Relaxed structures: Al2InP2As

The amount of Se in Al2InP2As was varied, by putting it in place of one P atom (site 3 of 4) in cells of 24 and 12 atoms. In each cell the atoms and the lattice relaxed.

Se substituting for P (site 3 of 4) in Al2InP2As (Cm), 12.5% Se, relaxed in PBE (VASP):
24
Lattice="0.0274 8.0855 -0.0116 2.3923 4.0602 -6.686 -10.6069 -2.0571 0.0398" pbc="T T T"
Al -8.191 2.005 -6.621
Al -4.853 4.022 -6.63
Al -8.167 6.056 -6.619
Al -4.711 8.07 -6.603
P -5.871 6.066 -5.936
P -5.868 10.078 -5.94
Se -2.476 4.025 -5.756
P 1.395 6.091 -5.784
P 1.402 10.134 -5.788
P -2.47 8.069 -5.739
In -5.844 2.012 -3.369
In -5.829 6.035 -3.378
Al 1.189 6.084 -3.379
Al -2.316 8.091 -3.373
Al 1.198 10.116 -3.387
Al -2.35 4.046 -3.26
P -3.402 2.019 -2.598
P -3.389 6.088 -2.611
As 0.004 4.059 -2.514
As 0.009 8.1 -2.52
As -7.162 -0.018 -2.387
As -7.154 4.027 -2.373
In -3.41 2.119 -0.033
In -3.394 5.874 -0.05

Se substituting for P (site 3 of 4) in Al2InP2As (Cm), 25% Se, relaxed in PBE (VASP):
12
Lattice="0 4.0358 0 -2.4703 0 6.6615 10.8673 -2.0179 -0.0879" pbc="T T T"
Al 0.067 0 0.016
Al 3.421 2.018 0.052
P 2.346 0 0.724
P 9.935 0 0.819
Se 5.799 2.018 0.844
Al 9.62 0 3.21
In 2.394 0 3.29
Al 5.979 2.018 3.314
P 4.89 0 3.958
As 8.377 2.018 4.041
As 1.034 2.018 4.263
In 5.041 0 6.539
